Computed properties of V3CrSe8 (R-3m)

The starting structure is a calculated one from the Alexandria database (agm006023234).

Method
The geometry is from r2SCAN+rVV10 (our DFT code, 500 eV cutoff) under symmetry constraints. Single-point runs followed with the hybrid HSE06 (our DFT code). Values from rVV10 (our DFT code) follow a separate relaxation.

Computing times, on virtual CPUs of a shared AMD EPYC server
Method | k-points | One run
r2SCAN+rVV10 (our DFT code) | 6×6×6 | 1.8 min on 2 CPUs
r2SCAN+rVV10 (VASP) | 6×6×6 | not given
rVV10 (our DFT code) | 6×6×6 | 63 s on 2 CPUs
r2SCAN (our DFT code) | 6×6×6 | 54 s on 2 CPUs
SCAN+rVV10 (VASP) | 6×6×6 | not given
HSE06 (our DFT code) | 6×6×6 | 92 s on 16 CPUs
HSE03 (our DFT code) | 6×6×6 | 91 s on 16 CPUs
PBEsol+DMFT (w2dynamics) | 6×6×6 | not given
One run is the wall time to compute the 12-atom cell from scratch, at fixed geometry with those k-points, plus any analysis of its bands, orbitals and charges, which differs between methods. DMFT's k-points and times are for primitive cells, which can have fewer atoms, and one run covers its bands and all the iterations of its loop.

r2SCAN+rVV10 tends to overstate a metal's moments. HSE06 tends to make a metal's bands too wide and its moments too large, so a GGA is often nearer to measurement. Bulk V3CrSe8 was computed with parallel spins. At its relaxed geometry under rVV10, one antiparallel start ends within 15 meV per magnetic atom, so the true order is left open. That test may not hold for r2SCAN+rVV10, which finds much larger moments.

Properties
Property | Method and value
Formation energy (eV/atom) | r2SCAN+rVV10 gives −0.785, rVV10 gives −0.569
Spin moment per atom (μB) | r2SCAN+rVV10 gives 0.45, HSE06 gives 0.45, rVV10 gives 0.12
Volume per atom (Å³) | r2SCAN+rVV10 gives 21.15, rVV10 gives 21.05
Bulk modulus (GPa) | rVV10 gives 35

It has no band gap in r2SCAN+rVV10, and the states at the Fermi level are mainly V d and Se p. It has none in HSE06 or HSE03 either. Dynamical mean-field theory (PBEsol+DMFT in w2dynamics; U = 4.5 eV and J = 0.7 eV on Cr d; U = 4.9 eV and J = 0.64 eV on V d; a static U of 3 eV on Se p) describes the paramagnet at 600 K. Such results depend on U and J, and some true Mott insulators stay metals. The paramagnet is a metal whose carriers scatter off the localised d electrons of Cr, so no mass enhancement is given. It has unscreened d moments of up to 2.8 μB.

Structure
The crystal is trigonal (R-3m). Its primitive cell in extended XYZ format, in Å:
12
Lattice="3.4244 1.9771 6.2469 -3.4244 1.9771 6.2469 0 -3.9541 6.2469" pbc="T T T"
V 0 1.977 6.247
V -1.712 -0.989 6.247
V 1.712 -0.989 6.247
Cr 0 0 0
Se 0 0 4.72
Se 0 0 14.02
Se -1.714 0.99 7.761
Se 1.714 -0.99 10.98
Se 0 -1.98 7.761
Se 0 1.98 10.98
Se 1.714 0.99 7.761
Se -1.714 -0.99 10.98